Relaxed structures from a DFT study of interstitial Cr in GeAsSe (Pnna)

They can include metastable forms and reference structures, such as a clean host or a free molecule. Learned potentials proposed many of the starting structures, and made any amorphous part.

A periodic cell (As16CrGe16Se16, charge +4), relaxed in r2SCAN+rVV10:
49
Lattice="10.1717 0 0 0 10.1885 0 0 0 11.9088" pbc="T T T"
Cr 3.831 0.03 0.199
Se 2.303 1.452 1.305
Se 7.196 1.578 1.314
Se 0.447 8.54 1.294
Se 5.308 8.71 1.282
As 9.797 4.157 1.526
As 8.076 5.899 1.492
As 4.704 4.181 1.57
As 2.958 5.894 1.552
Ge 6.359 0.039 2.88
Ge 9.169 7.57 2.925
Ge 1.248 10.092 2.873
Ge 8.64 2.536 2.959
Ge 3.725 2.557 3.123
Ge 1.249 5.047 3.149
Ge 6.396 5.083 3.123
Ge 3.902 7.562 3.084
As 9.733 0.861 4.389
As 8.041 9.232 4.364
As 4.71 0.833 4.532
As 2.898 9.279 4.505
Se 2.092 3.368 4.596
Se 7.285 3.524 4.647
Se 0.352 6.626 4.646
Se 5.552 6.774 4.561
Se 4.648 3.47 7.332
Se 9.809 3.534 7.3
Se 7.962 6.659 7.258
Se 2.954 6.776 7.332
As 2.054 0.936 7.426
As 5.588 9.317 7.387
As 7.314 0.905 7.509
As 0.312 9.354 7.479
Ge 3.826 0.017 8.834
Ge 6.293 2.692 8.811
Ge 3.79 5.121 8.817
Ge 8.886 5.121 8.776
Ge 1.317 7.582 8.792
Ge 6.6 7.666 8.92
Ge 1.029 2.581 8.976
Ge 8.907 0.036 9.178
As 2.116 4.265 10.414
As 7.184 4.295 10.434
As 0.387 6.009 10.41
As 5.456 6.035 10.361
Se 4.621 1.534 10.558
Se 7.984 8.609 10.614
Se 3.018 8.705 10.572
Se 9.821 1.617 10.664

A periodic cell (As16CrGe16Se16, charge +4, atomic moments summing to 2.1 μB), relaxed in r2SCAN+rVV10:
49
Lattice="10.1717 0 0 0 10.1885 0 0 0 11.9088" pbc="T T T"
Cr 4.762 1.325 1.104
Se 5.195 8.897 1.134
Se 7.334 1.376 1.227
Se 0.513 8.528 1.259
As 8.121 5.868 1.425
Se 2.244 1.645 1.454
As 9.831 4.111 1.518
As 2.947 5.806 1.451
As 4.704 4.063 1.714
Ge 6.464 10.013 2.836
Ge 1.286 10.105 2.848
Ge 3.929 7.612 2.864
Ge 9.201 7.556 2.868
Ge 8.65 2.524 2.975
Ge 6.478 5.089 3.095
Ge 1.262 5.05 3.167
Ge 3.555 2.613 3.324
As 4.737 0.771 4.439
As 9.755 0.841 4.383
Se 5.535 6.794 4.424
As 2.93 9.221 4.437
As 8.104 9.157 4.398
Se 7.254 3.478 4.626
Se 0.338 6.64 4.631
Se 2.082 3.575 4.841
Se 2.941 6.676 7.201
Se 7.876 6.673 7.233
Se 9.623 3.43 7.323
Se 4.763 3.455 7.338
As 0.38 9.337 7.435
As 2.127 0.917 7.474
As 5.528 9.4 7.521
As 7.297 0.917 7.728
Ge 3.799 5.116 8.738
Ge 8.844 5.162 8.745
Ge 1.504 7.657 8.816
Ge 1.027 2.579 8.926
Ge 6.558 7.679 8.943
Ge 6.189 2.643 9.048
Ge 3.773 0.013 9.063
Ge 9.024 10.112 9.204
As 2.074 4.304 10.315
As 0.365 6.058 10.277
As 7.182 4.376 10.437
As 5.396 6.049 10.373
Se 2.891 8.605 10.535
Se 9.847 1.592 10.643
Se 4.441 1.803 10.561
Se 8.008 8.557 10.638

A periodic cell (As16CrGe16Se16, charge +2, atomic moments summing to 3.4 μB), relaxed in r2SCAN+rVV10:
49
Lattice="10.1717 0 0 0 10.1885 0 0 0 11.9088" pbc="T T T"
Cr 4.775 1.288 0.989
Se 7.346 1.335 1.3
Se 0.511 8.518 1.271
Se 5.26 8.841 1.265
As 8.088 5.895 1.434
Se 2.261 1.62 1.457
As 9.807 4.144 1.524
As 2.986 5.825 1.497
As 4.712 4.067 1.74
Ge 3.959 7.604 2.944
Ge 9.188 7.571 2.88
Ge 1.302 10.091 2.853
Ge 8.675 2.522 2.982
Ge 6.397 10.079 2.981
Ge 6.469 5.092 3.124
Ge 1.273 5.047 3.158
Ge 3.588 2.556 3.321
As 9.789 0.847 4.398
As 8.132 9.176 4.431
Se 5.554 6.774 4.509
As 2.908 9.21 4.49
As 4.696 0.779 4.614
Se 7.301 3.492 4.644
Se 0.333 6.628 4.622
Se 2.067 3.539 4.803
Se 4.778 3.597 7.186
Se 2.895 6.721 7.239
Se 9.721 3.496 7.289
Se 7.938 6.695 7.282
As 2.063 0.894 7.45
As 7.266 0.902 7.517
As 0.328 9.309 7.481
As 5.515 9.334 7.487
Ge 3.804 5.124 8.71
Ge 6.178 2.643 8.848
Ge 8.866 5.125 8.769
Ge 1.012 2.569 8.926
Ge 1.473 7.67 8.894
Ge 3.759 0.001 8.986
Ge 6.554 7.666 8.961
Ge 8.898 0.015 9.149
As 2.104 4.28 10.309
As 0.376 6.021 10.326
Se 4.489 1.809 10.375
As 7.167 4.284 10.373
As 5.413 6.004 10.362
Se 2.901 8.652 10.546
Se 9.835 1.596 10.634
Se 7.959 8.626 10.627

A periodic cell (As16CrGe16Se16, atomic moments summing to 2.1 μB), relaxed in r2SCAN+rVV10:
49
Lattice="10.1717 0 0 0 10.1885 0 0 0 11.9088" pbc="T T T"
Se 7.309 1.717 0.975
Se 0.394 8.576 1.246
As 4.775 4.199 1.272
Cr 4.855 1.516 1.366
As 8.166 5.836 1.364
As 2.961 5.858 1.426
Se 5.217 9.004 1.369
Se 2.253 1.583 1.548
As 9.899 4.093 1.513
Ge 8.619 2.459 2.821
Ge 9.083 7.588 2.83
Ge 6.396 5.015 2.897
Ge 3.955 7.599 2.877
Ge 1.263 10.058 2.872
Ge 1.335 5.048 3.118
Ge 6.104 0.182 3.193
Ge 3.774 2.34 3.452
As 9.704 0.841 4.329
Se 5.544 6.66 4.385
As 7.987 9.226 4.352
Se 7.236 3.458 4.484
As 2.686 8.929 4.518
Se 0.244 6.594 4.555
Se 2.333 3.69 4.776
As 4.373 0.459 5.002
Se 9.774 3.503 7.229
Se 4.806 3.552 7.318
Se 3.001 6.691 7.262
Se 7.935 6.734 7.27
As 2.13 0.915 7.465
As 0.388 9.337 7.472
As 5.531 9.326 7.52
As 7.253 0.914 7.557
Ge 8.873 5.12 8.703
Ge 3.862 5.127 8.818
Ge 1.042 2.587 8.897
Ge 1.521 7.658 8.858
Ge 6.187 2.591 8.998
Ge 6.575 7.668 9.02
Ge 3.792 0.012 9.053
Ge 8.924 10.186 9.141
As 2.093 4.282 10.333
As 0.376 6.029 10.274
As 7.275 4.274 10.41
As 5.502 5.977 10.467
Se 9.864 1.615 10.585
Se 4.546 1.719 10.562
Se 2.895 8.627 10.555
Se 8.057 8.603 10.653

A periodic cell (As16CrGe16Se16, atomic moments summing to 3.4 μB), relaxed in r2SCAN+rVV10:
49
Lattice="10.1717 0 0 0 10.1885 0 0 0 11.9088" pbc="T T T"
Cr 4.713 1.473 0.962
Se 0.378 8.61 1.316
Se 5.356 8.72 1.347
Se 7.293 1.386 1.404
Se 2.097 1.652 1.391
As 4.674 4.302 1.414
As 8.14 5.886 1.483
As 2.902 5.98 1.46
As 9.834 4.102 1.585
Ge 3.959 7.621 2.944
Ge 1.288 10.166 2.853
Ge 6.354 5.104 3.013
Ge 9.177 7.573 2.953
Ge 3.79 2.481 3.107
Ge 8.645 2.527 3.06
Ge 1.343 5.046 3.141
Ge 6.336 10.086 3.055
As 9.755 0.816 4.441
Se 5.475 6.695 4.54
As 2.859 9.18 4.476
As 8.078 9.152 4.505
Se 7.184 3.54 4.614
Se 0.38 6.604 4.632
As 4.64 0.687 4.73
Se 2.344 3.556 4.671
Se 4.789 3.62 7.24
Se 9.755 3.529 7.27
Se 2.942 6.685 7.273
Se 7.919 6.676 7.304
As 2.067 0.903 7.421
As 5.546 9.323 7.374
As 7.271 0.909 7.487
As 0.357 9.289 7.465
Ge 3.831 5.118 8.81
Ge 8.858 5.114 8.784
Ge 1.02 2.569 8.914
Ge 6.189 2.618 8.879
Ge 1.491 7.649 8.896
Ge 3.789 10.157 8.91
Ge 6.511 7.665 8.994
Ge 8.898 10.181 9.117
As 0.382 6.003 10.341
Se 4.497 1.741 10.362
As 2.095 4.249 10.363
As 7.223 4.226 10.429
As 5.467 5.945 10.471
Se 2.946 8.636 10.518
Se 9.831 1.579 10.601
Se 8.003 8.623 10.634

A periodic cell (As16CrGe16Se16, charge -2, atomic moments summing to 2.1 μB), relaxed in r2SCAN+rVV10:
49
Lattice="10.1717 0 0 0 10.1885 0 0 0 11.9088" pbc="T T T"
Se 6.954 2.281 0.697
As 4.671 4.281 1.083
Cr 4.68 1.625 1.169
As 8.242 5.817 1.431
As 2.859 5.975 1.369
Se 0.29 8.668 1.414
Se 5.26 9.191 1.366
Se 2.118 1.616 1.609
As 9.829 3.963 1.639
Ge 8.379 2.144 2.806
Ge 6.341 4.984 2.755
Ge 3.947 7.701 2.781
Ge 9.099 7.525 3.002
Ge 1.364 4.995 3.084
Ge 1.2 10.127 3.053
Ge 6.379 0.256 3.199
Ge 3.909 2.335 3.384
Se 5.512 6.66 4.242
Se 7.079 3.459 4.414
As 2.8 9.005 4.523
As 9.659 0.727 4.624
Se 0.389 6.538 4.606
As 7.998 9.059 4.588
Se 2.553 3.752 4.721
As 4.525 0.51 4.936
Se 9.851 3.541 7.172
Se 8.036 6.831 7.209
As 2.092 0.847 7.416
Se 4.88 3.603 7.37
Se 3.07 6.663 7.394
As 7.252 0.887 7.527
As 0.399 9.233 7.463
As 5.533 9.297 7.468
Ge 8.885 5.148 8.646
Ge 1.042 2.547 8.852
Ge 6.233 2.551 9.021
Ge 3.89 5.069 8.954
Ge 1.538 7.635 8.959
Ge 6.556 7.601 8.984
Ge 3.777 10.167 8.994
Ge 8.92 10.128 9.089
As 0.383 5.972 10.304
As 2.071 4.194 10.381
As 7.385 4.202 10.435
Se 9.816 1.597 10.524
Se 4.46 1.737 10.475
As 5.574 5.881 10.591
Se 2.954 8.648 10.607
Se 8.04 8.589 10.625

A periodic cell (As16CrGe16Se16, charge -2, atomic moments summing to 3.3 μB), relaxed in r2SCAN+rVV10:
49
Lattice="10.1717 0 0 0 10.1885 0 0 0 11.9088" pbc="T T T"
Se 7.015 2.212 0.722
Cr 4.691 1.449 1.056
As 4.541 4.362 1.075
As 8.273 5.728 1.446
As 2.8 6.091 1.356
Se 0.225 8.669 1.397
Se 5.386 9.058 1.418
Se 2.134 1.581 1.618
As 9.779 3.825 1.764
Ge 6.257 5.03 2.7
Ge 3.947 7.705 2.823
Ge 8.115 2.076 2.897
Ge 9.119 7.454 3
Ge 1.19 10.114 3.022
Ge 1.392 4.957 3.075
Ge 6.411 0.078 3.332
Ge 4.03 2.382 3.307
Se 5.477 6.632 4.295
Se 6.865 3.471 4.42
As 9.587 0.722 4.528
As 2.804 9.035 4.542
Se 0.447 6.523 4.591
As 8.053 8.953 4.642
Se 2.635 3.751 4.691
As 4.524 0.545 4.95
Se 9.837 3.56 7.187
Se 8.064 6.851 7.221
As 2.106 0.889 7.396
Se 4.904 3.686 7.372
Se 3.099 6.689 7.401
As 5.584 9.347 7.401
As 7.286 0.945 7.503
As 0.412 9.263 7.468
Ge 8.885 5.181 8.658
Ge 1.052 2.57 8.845
Ge 1.564 7.665 8.941
Ge 3.818 10.181 8.924
Ge 6.256 2.6 8.995
Ge 3.92 5.116 8.996
Ge 6.516 7.617 8.981
Ge 8.924 10.155 9.09
As 0.386 6.023 10.296
Se 4.457 1.765 10.406
As 2.06 4.229 10.365
As 7.398 4.228 10.444
Se 9.854 1.607 10.523
Se 8.032 8.624 10.615
Se 2.981 8.693 10.572
As 5.577 5.878 10.693

A periodic cell (As16CrGe16Se16, charge -4), relaxed in r2SCAN+rVV10:
49
Lattice="10.1717 0 0 0 10.1885 0 0 0 11.9088" pbc="T T T"
Se 6.99 2.307 0.698
As 4.681 4.242 1.077
Cr 4.691 1.762 1.157
Se 5.186 9.436 1.22
As 2.888 5.994 1.338
Se 0.339 8.685 1.415
Se 2.137 1.701 1.549
As 8.309 5.834 1.482
As 9.852 3.946 1.699
Ge 6.363 5.043 2.736
Ge 3.941 7.847 2.674
Ge 8.342 2.226 2.856
Ge 1.231 0.028 2.998
Ge 9.162 7.566 3.034
Ge 6.287 0.407 3.069
Ge 1.435 5.006 3.078
Ge 3.986 2.304 3.341
Se 5.534 6.796 4.131
Se 7.033 3.547 4.462
As 2.787 9.066 4.511
As 7.99 9.154 4.521
As 9.65 0.773 4.56
Se 0.484 6.557 4.608
Se 2.667 3.775 4.691
As 4.552 0.531 4.954
Se 9.855 3.506 7.142
Se 8.091 6.896 7.093
As 2.12 0.779 7.431
As 0.408 9.17 7.429
Se 4.891 3.525 7.532
Se 3.124 6.532 7.461
As 5.526 9.247 7.47
As 7.216 0.849 7.557
Ge 8.77 5.125 8.561
Ge 1.018 2.486 8.819
Ge 6.486 7.437 8.91
Ge 1.546 7.577 8.921
Ge 3.832 0.014 9.045
Ge 8.896 10.029 9.047
Ge 3.875 4.972 9.121
Ge 6.2 2.416 9.204
As 0.302 5.954 10.226
As 1.944 4.149 10.406
Se 9.812 1.486 10.492
As 7.428 4.099 10.528
Se 7.988 8.497 10.56
Se 2.932 8.602 10.569
Se 4.348 1.817 10.724
As 5.547 5.691 10.846

A periodic cell (As16CrGe16Se16, charge -4, atomic moments summing to 2.1 μB), relaxed in r2SCAN+rVV10:
49
Lattice="10.1717 0 0 0 10.1885 0 0 0 11.9088" pbc="T T T"
Se 6.952 2.216 0.631
Cr 4.91 0.992 1.02
Se 2.325 1.355 1.329
As 4.472 4.381 1.276
As 8.17 5.875 1.475
As 2.804 6.143 1.544
Se 0.273 8.658 1.49
Se 5.518 8.72 1.494
As 9.8 4.064 1.589
Ge 8.435 2.132 2.665
Ge 6.285 4.994 2.827
Ge 3.935 2.44 2.955
Ge 3.998 7.649 3.03
Ge 1.291 10.15 3.046
Ge 1.286 5.013 3.142
Ge 9.07 7.559 3.088
Ge 6.395 0.22 3.188
Se 7.118 3.36 4.338
Se 2.394 3.454 4.527
Se 5.467 6.5 4.502
As 9.725 0.803 4.598
As 2.868 9.089 4.626
As 8.06 9.176 4.647
Se 0.3 6.503 4.708
As 4.572 0.628 4.919
Se 9.819 3.656 7.23
As 5.52 9.432 7.228
As 2.014 0.901 7.342
Se 2.978 6.616 7.298
Se 7.918 6.858 7.305
Se 4.847 3.563 7.394
As 7.283 0.93 7.501
As 0.367 9.251 7.458
Ge 8.863 5.244 8.745
Ge 3.78 0.057 8.878
Ge 1.045 2.606 8.858
Ge 3.884 5.117 8.934
Ge 1.543 7.648 8.908
Ge 6.432 7.767 9.037
Ge 6.25 2.568 9.068
Ge 8.9 10.146 9.097
As 0.413 6.037 10.346
As 2.089 4.254 10.414
Se 9.811 1.632 10.516
Se 4.459 1.739 10.54
As 7.359 4.312 10.479
Se 3.045 8.603 10.483
As 5.554 5.954 10.573
Se 8.075 8.611 10.673

A periodic cell (As16CrGe16Se16, charge +6), relaxed in r2SCAN+rVV10:
49
Lattice="10.1717 0 0 0 10.1885 0 0 0 11.9088" pbc="T T T"
Cr 3.828 10.158 0.11
Se 2.4 1.333 1.306
Se 7.227 1.579 1.292
Se 0.448 8.481 1.272
Se 5.224 8.716 1.284
As 8.079 5.828 1.439
As 9.823 4.12 1.524
As 4.678 4.163 1.571
As 2.944 5.887 1.59
Ge 6.361 0.06 2.853
Ge 9.127 7.524 2.886
Ge 1.215 10.015 2.871
Ge 8.659 2.512 2.966
Ge 6.405 5.043 3.104
Ge 3.749 2.578 3.188
Ge 1.232 5.027 3.172
Ge 3.887 7.507 3.164
As 8.009 9.19 4.327
As 9.719 0.801 4.387
As 4.736 0.82 4.538
As 2.878 9.269 4.512
Se 2.051 3.321 4.604
Se 7.282 3.484 4.64
Se 0.299 6.616 4.634
Se 5.607 6.753 4.562
Se 2.907 6.784 7.214
Se 4.58 3.476 7.265
Se 8.058 6.714 7.289
Se 9.78 3.525 7.359
As 5.593 9.363 7.44
As 7.376 0.935 7.478
As 2.135 1.013 7.546
As 0.308 9.485 7.478
Ge 1.147 7.483 8.548
Ge 6.378 2.854 8.586
Ge 3.765 5.172 8.741
Ge 8.873 5.13 8.842
Ge 3.865 0.02 8.948
Ge 6.654 7.713 8.918
Ge 1.024 2.631 9.054
Ge 8.909 0.096 9.24
As 5.415 6.103 10.288
As 2.147 4.342 10.41
As 7.088 4.324 10.428
As 0.406 6.065 10.413
Se 2.825 8.744 10.619
Se 4.949 1.368 10.725
Se 9.845 1.648 10.749
Se 7.951 8.675 10.668

A periodic cell (As16CrGe16Se16, charge -3, atomic moments summing to 2.7 μB), relaxed in r2SCAN+rVV10:
49
Lattice="10.1717 0 0 0 10.1885 0 0 0 11.9088" pbc="T T T"
Se 6.912 2.289 0.677
Cr 4.696 1.4 1.103
As 4.544 4.341 1.066
As 8.243 5.837 1.394
As 2.828 6.135 1.351
Se 0.207 8.744 1.436
Se 5.392 9.025 1.389
Se 2.135 1.565 1.649
As 9.82 3.976 1.635
Ge 6.303 5.001 2.674
Ge 8.345 2.093 2.778
Ge 3.976 7.706 2.832
Ge 1.381 5.032 3.033
Ge 9.065 7.531 3.004
Ge 1.187 10.125 3.113
Ge 6.386 0.207 3.229
Ge 3.986 2.407 3.318
Se 7.028 3.459 4.341
Se 5.496 6.593 4.278
Se 0.396 6.551 4.571
As 2.834 9.019 4.56
As 7.983 9.034 4.628
As 9.638 0.706 4.694
Se 2.556 3.792 4.68
As 4.525 0.556 4.942
Se 9.837 3.558 7.204
Se 8.089 6.859 7.205
As 2.096 0.873 7.398
Se 4.907 3.661 7.395
Se 3.082 6.653 7.446
As 0.421 9.238 7.44
As 5.57 9.329 7.388
As 7.273 0.926 7.501
Ge 8.864 5.174 8.678
Ge 1.039 2.545 8.86
Ge 3.809 10.163 8.926
Ge 6.251 2.561 9.02
Ge 3.906 5.074 9.032
Ge 1.536 7.645 8.982
Ge 6.496 7.574 8.96
Ge 8.917 10.115 9.06
As 0.384 5.973 10.331
Se 4.461 1.724 10.432
As 2.055 4.18 10.404
Se 9.838 1.554 10.522
As 7.385 4.186 10.483
Se 8.026 8.591 10.595
Se 3.011 8.659 10.583
As 5.556 5.829 10.739

A periodic cell (As16CrGe16Se16, charge -3, atomic moments summing to 3.9 μB), relaxed in r2SCAN+rVV10:
49
Lattice="10.1717 0 0 0 10.1885 0 0 0 11.9088" pbc="T T T"
Se 6.906 2.238 0.703
As 4.549 4.367 1.037
Cr 4.597 1.489 1.066
As 2.831 6.155 1.323
As 8.258 5.818 1.402
Se 5.401 9.114 1.409
Se 0.19 8.76 1.453
Se 2.073 1.61 1.694
As 9.813 3.943 1.659
Ge 6.294 5.016 2.662
Ge 8.235 2.042 2.833
Ge 3.983 7.743 2.801
Ge 1.393 5.035 3.012
Ge 9.083 7.5 3.011
Ge 1.162 10.138 3.139
Ge 6.432 0.145 3.324
Ge 3.999 2.421 3.328
Se 5.485 6.615 4.257
Se 6.95 3.475 4.358
Se 0.437 6.554 4.57
As 2.845 9.028 4.553
As 9.588 0.664 4.732
Se 2.601 3.836 4.672
As 7.986 8.941 4.673
As 4.535 0.577 4.95
Se 9.842 3.555 7.201
Se 8.108 6.831 7.208
As 2.096 0.854 7.373
Se 4.927 3.695 7.38
As 0.421 9.236 7.407
As 5.588 9.32 7.367
As 7.273 0.93 7.49
Se 3.072 6.668 7.457
Ge 8.892 5.165 8.692
Ge 1.053 2.529 8.838
Ge 6.507 7.569 8.944
Ge 3.817 10.14 8.901
Ge 6.255 2.573 9.004
Ge 3.908 5.083 9.026
Ge 1.526 7.66 9.01
Ge 8.924 10.112 9.036
As 0.401 5.941 10.348
Se 4.464 1.716 10.39
As 2.074 4.152 10.391
Se 9.849 1.543 10.503
As 7.397 4.184 10.47
Se 8.035 8.588 10.577
Se 3.042 8.664 10.598
As 5.571 5.835 10.726

A periodic cell (As16CrGe16Se16, charge -1, atomic moments summing to 2.7 μB), relaxed in r2SCAN+rVV10:
49
Lattice="10.1717 0 0 0 10.1885 0 0 0 11.9088" pbc="T T T"
Se 6.99 2.171 0.72
As 4.623 4.321 1.037
Cr 4.605 1.678 1.115
As 2.791 5.954 1.349
Se 0.329 8.612 1.409
Se 5.238 9.252 1.377
As 8.297 5.717 1.472
Se 2.099 1.652 1.586
As 9.756 3.785 1.797
Ge 6.272 5.043 2.703
Ge 3.883 7.725 2.754
Ge 8.066 2.041 2.902
Ge 9.198 7.425 3.016
Ge 1.209 10.159 2.988
Ge 1.387 4.877 3.121
Ge 6.429 0.033 3.315
Ge 4.148 2.374 3.435
Se 5.469 6.702 4.208
Se 6.739 3.424 4.407
As 9.582 0.712 4.504
As 2.784 9.046 4.516
Se 0.485 6.479 4.633
As 8.082 8.923 4.617
Se 2.676 3.714 4.737
As 4.574 0.486 4.963
Se 9.847 3.544 7.153
Se 8.03 6.806 7.225
As 2.123 0.88 7.406
Se 4.892 3.654 7.357
Se 3.092 6.728 7.368
As 7.257 0.919 7.544
As 0.409 9.281 7.47
As 5.563 9.306 7.506
Ge 8.912 5.144 8.642
Ge 1.064 2.582 8.831
Ge 3.914 5.138 8.924
Ge 1.549 7.667 8.932
Ge 6.23 2.6 9.011
Ge 6.615 7.642 9.01
Ge 3.784 10.172 8.996
Ge 8.943 10.181 9.105
As 2.09 4.246 10.336
As 0.39 6.009 10.281
Se 4.417 1.792 10.43
As 7.39 4.251 10.416
Se 9.848 1.652 10.52
As 5.599 5.95 10.556
Se 8.089 8.627 10.642
Se 2.912 8.69 10.612

A periodic cell (As16CrGe16Se16, charge -1, atomic moments summing to 3.9 μB), relaxed in r2SCAN+rVV10:
49
Lattice="10.1717 0 0 0 10.1885 0 0 0 11.9088" pbc="T T T"
Se 7.016 2.308 0.752
Cr 4.868 1.003 1.013
Se 2.214 1.507 1.442
Se 0.292 8.592 1.415
Se 5.495 8.667 1.416
As 4.526 4.291 1.487
As 8.165 5.802 1.551
As 2.8 6.016 1.629
As 9.803 3.998 1.697
Ge 8.316 2.264 2.801
Ge 6.304 5.058 3.009
Ge 3.986 7.662 3.006
Ge 1.206 10.133 2.965
Ge 6.535 0.088 3.051
Ge 3.723 2.521 3.072
Ge 9.082 7.54 3.064
Ge 1.238 5.005 3.26
As 9.625 0.813 4.468
Se 7.093 3.424 4.527
As 2.897 9.248 4.516
As 4.657 0.778 4.617
Se 5.468 6.647 4.572
Se 2.318 3.511 4.719
Se 0.333 6.611 4.729
As 8.03 9.093 4.661
Se 9.842 3.52 7.202
Se 8.053 6.804 7.221
Se 4.845 3.574 7.261
Se 2.977 6.696 7.265
As 2.113 0.86 7.413
As 5.547 9.329 7.447
As 7.281 0.905 7.524
As 0.387 9.274 7.463
Ge 8.908 5.133 8.671
Ge 3.866 5.107 8.77
Ge 1.081 2.561 8.869
Ge 6.211 2.599 8.948
Ge 1.528 7.648 8.905
Ge 6.616 7.665 8.928
Ge 3.796 10.174 8.969
Ge 8.948 0.003 9.113
As 2.143 4.245 10.328
As 0.414 5.984 10.289
Se 4.5 1.726 10.435
As 7.298 4.276 10.401
As 5.526 5.991 10.365
Se 9.853 1.636 10.56
Se 2.95 8.636 10.554
Se 7.995 8.651 10.619

A periodic cell (As16CrGe16Se16, charge +1, atomic moments summing to 4 μB), relaxed in r2SCAN+rVV10:
49
Lattice="10.1717 0 0 0 10.1885 0 0 0 11.9088" pbc="T T T"
Cr 4.73 0.985 0.832
Se 7.308 1.438 1.324
Se 0.43 8.591 1.297
Se 5.455 8.605 1.313
Se 2.217 1.626 1.431
As 8.094 5.909 1.505
As 4.715 4.14 1.636
As 9.817 4.163 1.559
As 2.976 5.896 1.563
Ge 9.162 7.617 2.929
Ge 1.28 10.143 2.865
Ge 6.396 10.113 2.937
Ge 8.681 2.53 3
Ge 4.012 7.614 2.987
Ge 6.413 5.107 3.139
Ge 3.624 2.563 3.174
Ge 1.279 5.077 3.181
As 9.773 0.855 4.44
As 4.692 0.813 4.543
As 2.918 9.246 4.47
As 8.082 9.22 4.467
Se 7.3 3.522 4.649
Se 0.349 6.675 4.642
Se 5.523 6.739 4.604
Se 2.156 3.544 4.756
Se 4.784 3.603 7.188
Se 9.739 3.502 7.286
Se 2.888 6.712 7.251
Se 7.949 6.685 7.288
As 2.056 0.879 7.443
As 7.263 0.891 7.508
As 0.32 9.296 7.477
As 5.516 9.32 7.465
Ge 3.799 5.112 8.721
Ge 6.17 2.624 8.849
Ge 8.87 5.112 8.78
Ge 1.012 2.554 8.928
Ge 1.473 7.672 8.908
Ge 6.559 7.665 8.954
Ge 3.761 10.177 8.966
Ge 8.895 0.011 9.145
Se 4.47 1.798 10.347
As 2.099 4.268 10.321
As 0.378 6.018 10.337
As 7.169 4.264 10.379
As 5.426 5.996 10.357
Se 2.911 8.653 10.55
Se 9.819 1.597 10.634
Se 7.962 8.623 10.628

A periodic cell (As16CrGe16Se16, charge +3, atomic moments summing to 0.9 μB), relaxed in r2SCAN+rVV10:
49
Lattice="10.1717 0 0 0 10.1885 0 0 0 11.9088" pbc="T T T"
Cr 3.815 0.024 0.183
Se 7.173 1.566 1.304
Se 0.465 8.574 1.278
Se 5.298 8.639 1.315
Se 2.297 1.52 1.363
As 9.782 4.167 1.534
As 8.076 5.926 1.492
As 4.723 4.196 1.596
As 2.947 5.883 1.557
Ge 6.347 0.007 2.864
Ge 8.617 2.536 2.946
Ge 9.192 7.59 2.914
Ge 1.253 10.12 2.874
Ge 3.723 2.562 3.125
Ge 6.41 5.112 3.14
Ge 3.894 7.564 3.075
Ge 1.253 5.031 3.157
As 9.729 0.884 4.386
As 8.054 9.239 4.354
As 4.712 0.823 4.525
As 2.894 9.286 4.503
Se 2.12 3.4 4.638
Se 7.282 3.524 4.646
Se 0.367 6.641 4.635
Se 5.521 6.763 4.586
Se 4.689 3.48 7.319
Se 9.807 3.524 7.275
Se 2.918 6.74 7.314
Se 7.978 6.681 7.265
As 2.057 0.917 7.432
As 5.588 9.332 7.415
As 7.32 0.912 7.505
As 0.32 9.334 7.502
Ge 3.8 5.114 8.799
Ge 8.892 5.11 8.757
Ge 3.819 0.016 8.868
Ge 6.261 2.637 8.86
Ge 1.37 7.612 8.859
Ge 6.593 7.662 8.93
Ge 1.026 2.574 8.959
Ge 8.897 0.023 9.179
As 2.094 4.285 10.387
As 7.211 4.265 10.415
As 0.355 6.017 10.404
As 5.478 6.001 10.363
Se 4.465 1.699 10.489
Se 3.189 8.513 10.479
Se 9.826 1.61 10.649
Se 7.947 8.627 10.632

A periodic cell (As16CrGe16Se16, charge +3, atomic moments summing to 4 μB), relaxed in r2SCAN+rVV10:
49
Lattice="10.1717 0 0 0 10.1885 0 0 0 11.9088" pbc="T T T"
Cr 2.571 10.183 0.002
Se 4.866 8.985 1.139
Se 7.226 1.657 1.207
As 8.114 5.953 1.411
Se 0.536 8.718 1.378
As 9.831 4.209 1.543
As 4.658 4.239 1.599
As 2.902 5.948 1.578
Se 2.026 1.832 1.655
Ge 6.173 0.133 2.654
Ge 8.601 2.591 2.935
Ge 9.111 7.654 2.874
Ge 6.395 5.203 3.047
Ge 3.866 7.723 2.97
Ge 1.167 0.095 3.08
Ge 3.665 2.706 3.237
Ge 1.233 5.124 3.22
As 7.812 9.266 4.2
Se 5.57 6.932 4.438
As 4.729 0.922 4.504
As 9.507 0.894 4.47
Se 7.267 3.651 4.594
Se 0.276 6.76 4.628
As 2.926 9.379 4.551
Se 2.179 3.654 4.811
Se 2.95 6.524 7.104
Se 4.878 3.427 7.292
Se 8.046 6.539 7.329
As 2.193 0.798 7.363
As 0.395 9.249 7.409
As 5.807 9.302 7.441
Se 9.716 3.253 7.486
As 7.508 0.931 7.73
Ge 3.898 5.054 8.694
Ge 1.472 7.476 8.678
Ge 3.968 10.098 8.824
Ge 1.261 2.462 8.944
Ge 8.909 4.989 8.883
Ge 6.7 7.6 8.978
Ge 6.199 2.534 9.06
Ge 9.141 10.044 9.27
Se 3.118 8.356 10.249
As 2.24 4.222 10.344
As 0.491 5.939 10.318
As 5.467 5.983 10.371
Se 4.582 1.474 10.534
As 7.187 4.244 10.518
Se 8.068 8.535 10.715
Se 0.276 1.193 10.781
